Relaxed structures: HfGeO4

Films of HfGeO4 with (100) faces were cut to different thicknesses. Each has the bulk's composition, and bare surfaces. Indices refer to the conventional cell of the ordered crystal (I-4m2). The in-plane lattice was held at the bulk's, and all atoms relaxed.

HfGeO4 (I-4m2), relaxed in PBEsol (VASP):
{"group": "I-4m2", "cell": {"a": 3.811, "c": 10.113}, "sites": [["Ge", "2d", 0, 0.5, 0.75], ["Hf", "2a", 0, 0, 0], ["O", "4e", 0, 0, 0.2116], ["O", "4f", 0, 0.5, 0.5631]]}

The (100) surface of HfGeO4 (I-4m2), 3.8 Å film, relaxed in PBEsol (VASP):
12
Lattice="3.8109 0 0 0 10.1136 0 0 0 14.9131" pbc="T T F"
O 0 9.099 5.93
O 1.905 3.346 6.43
O 1.905 7.126 6.69
Ge 0 7.561 6.874
O 0 5.722 7.12
Hf 1.905 5.072 7.319
Hf 0 0.015 7.595
O 1.905 0.665 7.793
Ge 1.905 2.504 8.039
O 0 2.069 8.223
O 0 8.403 8.483
O 1.905 4.042 8.983

The (100) surface of HfGeO4 (I-4m2), 5.7 Å film, relaxed in PBEsol (VASP):
18
Lattice="3.8109 0 0 0 10.1136 0 0 0 16.8263" pbc="T T F"
O 0 5.663 6.093
O 1.905 7.208 6.206
O 0 9.295 6.487
Hf 1.905 5.091 6.567
Ge 0 7.556 6.582
O 1.905 3.174 6.874
O 1.905 0.449 8.413
O 0 1.913 8.413
Ge 1.905 2.281 8.413
O 1.905 5.461 8.413
O 0 7.668 8.413
Hf 0 9.917 8.413
O 1.905 3.174 9.952
Ge 0 7.556 10.245
Hf 1.905 5.091 10.259
O 0 9.295 10.339
O 1.905 7.208 10.621
O 0 5.663 10.734

The (100) surface of HfGeO4 (I-4m2), 7.7 Å film, relaxed in PBEsol (VASP):
24
Lattice="3.8109 0 0 0 10.1136 0 0 0 18.7394" pbc="T T F"
O 0 5.67 6.295
O 0 9.191 6.389
O 1.905 3.066 6.561
Hf 1.905 5.015 6.697
O 1.905 7.141 6.658
Ge 0 7.505 6.845
O 1.905 0.643 8.149
Hf 0 0.009 8.16
O 0 2.152 8.303
Ge 1.905 2.506 8.281
O 1.905 4.765 8.571
O 0 7.962 8.616
O 1.905 2.906 10.123
O 0 9.822 10.168
O 1.905 7.209 10.436
Ge 0 7.562 10.458
Hf 1.905 5.066 10.58
O 0 5.7 10.591
Ge 1.905 2.448 11.895
Hf 0 10.072 12.042
O 0 2.084 12.082
O 0 8.123 12.179
O 1.905 0.614 12.444
O 1.905 4.134 12.351
